Relaxed structures: RuGaCl6

Biaxial strain was applied to RuGaCl6 in the (0001) plane. Positive strain is tensile. The atoms and the rest of the lattice relaxed, so that the only stress is the imposed one.

RuGaCl6 (R-3), spin-polarized, relaxed in HSE06:
{"group": "R-3", "cell": {"a": 6.021, "c": 16.051}, "sites": [["Cl", "18f", 0.0037, 0.3479, 0.2501], ["Ga", "3a", 0, 0, 0], ["Ru", "3b", 0, 0, 0.5]]}

RuGaCl6 (R-3), -3% biaxial strain in the (0001) plane, spin-polarized, relaxed in HSE06:
{"group": "R-3", "cell": {"a": 5.842, "c": 16.377}, "sites": [["Cl", "18f", 0.0018, 0.6719, 0.5834], ["Ga", "3a", 0, 0, 0], ["Ru", "3b", 0, 0, 0.5]]}

RuGaCl6 (R-3), -3% biaxial strain in the (0001) plane, spin-polarized, relaxed in PBEsol:
{"group": "R-3", "cell": {"a": 5.745, "c": 16.278}, "sites": [["Cl", "18f", 0.0001, 0.3406, 0.9161], ["Ga", "3a", 0, 0, 0], ["Ru", "3b", 0, 0, 0.5]]}

RuGaCl6 (R-3), -3% biaxial strain in the (0001) plane, spin-polarized, relaxed in r2SCAN:
{"group": "R-3", "cell": {"a": 5.812, "c": 16.43}, "sites": [["Cl", "18f", 0.0017, 0.3315, 0.4165], ["Ga", "3a", 0, 0, 0], ["Ru", "3b", 0, 0, 0.5]]}

RuGaCl6 (R-3), -1.5% biaxial strain in the (0001) plane, spin-polarized, relaxed in HSE06:
{"group": "R-3", "cell": {"a": 5.932, "c": 16.21}, "sites": [["Cl", "18f", 0.0035, 0.6605, 0.25], ["Ga", "3a", 0, 0, 0], ["Ru", "3b", 0, 0, 0.5]]}

RuGaCl6 (R-3), -1.5% biaxial strain in the (0001) plane, spin-polarized, relaxed in PBEsol:
{"group": "R-3", "cell": {"a": 5.834, "c": 16.097}, "sites": [["Cl", "18f", 0.0034, 0.6742, 0.4171], ["Ga", "3a", 0, 0, 0], ["Ru", "3b", 0, 0, 0.5]]}

RuGaCl6 (R-3), -1.5% biaxial strain in the (0001) plane, spin-polarized, relaxed in r2SCAN:
{"group": "R-3", "cell": {"a": 5.902, "c": 16.259}, "sites": [["Cl", "18f", 0.0023, 0.3296, 0.5835], ["Ga", "3a", 0, 0, 0], ["Ru", "3b", 0, 0, 0.5]]}

RuGaCl6 (R-3), +1.5% biaxial strain in the (0001) plane, spin-polarized, relaxed in HSE06:
{"group": "R-3", "cell": {"a": 6.113, "c": 15.89}, "sites": [["Cl", "18f", 0.0038, 0.3532, 0.2501], ["Ga", "3a", 0, 0, 0], ["Ru", "3b", 0, 0, 0.5]]}

RuGaCl6 (R-3), +1.5% biaxial strain in the (0001) plane, spin-polarized, relaxed in PBEsol:
{"group": "R-3", "cell": {"a": 6.011, "c": 15.764}, "sites": [["Cl", "18f", 0.0056, 0.6808, 0.5832], ["Ga", "3a", 0, 0, 0], ["Ru", "3b", 0, 0, 0.5]]}

RuGaCl6 (R-3), +1.5% biaxial strain in the (0001) plane, spin-polarized, relaxed in r2SCAN:
{"group": "R-3", "cell": {"a": 6.082, "c": 15.937}, "sites": [["Cl", "18f", 0.0042, 0.349, 0.2502], ["Ga", "3a", 0, 0, 0], ["Ru", "3b", 0, 0, 0.5]]}

RuGaCl6 (R-3), +3% biaxial strain in the (0001) plane, spin-polarized, relaxed in HSE06:
{"group": "R-3", "cell": {"a": 6.203, "c": 15.734}, "sites": [["Cl", "18f", 0.004, 0.6454, 0.2502], ["Ga", "3a", 0, 0, 0], ["Ru", "3b", 0, 0, 0.5]]}

RuGaCl6 (R-3), +3% biaxial strain in the (0001) plane, spin-polarized, relaxed in PBEsol:
{"group": "R-3", "cell": {"a": 6.1, "c": 15.608}, "sites": [["Cl", "18f", 0.0091, 0.353, 0.2501], ["Ga", "3a", 0, 0, 0], ["Ru", "3b", 0, 0, 0.5]]}

RuGaCl6 (R-3), +3% biaxial strain in the (0001) plane, spin-polarized, relaxed in r2SCAN:
{"group": "R-3", "cell": {"a": 6.171, "c": 15.78}, "sites": [["Cl", "18f", 0.0045, 0.3543, 0.2503], ["Ga", "3a", 0, 0, 0], ["Ru", "3b", 0, 0, 0.5]]}

RuGaCl6 (R-3), +3% biaxial strain in the (0001) plane, other dimensions held, spin-polarized, relaxed in HSE06:
{"group": "R-3", "cell": {"a": 6.203, "c": 16.049}, "sites": [["Cl", "18f", 0.0042, 0.6431, 0.2501], ["Ga", "3a", 0, 0, 0], ["Ru", "3b", 0, 0, 0.5]]}

RuGaCl6 (R-3), +3% biaxial strain in the (0001) plane, other dimensions held, spin-polarized, relaxed in PBEsol:
{"group": "R-3", "cell": {"a": 6.1, "c": 15.927}, "sites": [["Cl", "18f", 0.0093, 0.3555, 0.2499], ["Ga", "3a", 0, 0, 0], ["Ru", "3b", 0, 0, 0.5]]}

RuGaCl6 (R-3), +3% biaxial strain in the (0001) plane, other dimensions held, spin-polarized, relaxed in r2SCAN:
{"group": "R-3", "cell": {"a": 6.171, "c": 16.094}, "sites": [["Cl", "18f", 0.0047, 0.3567, 0.2502], ["Ga", "3a", 0, 0, 0], ["Ru", "3b", 0, 0, 0.5]]}
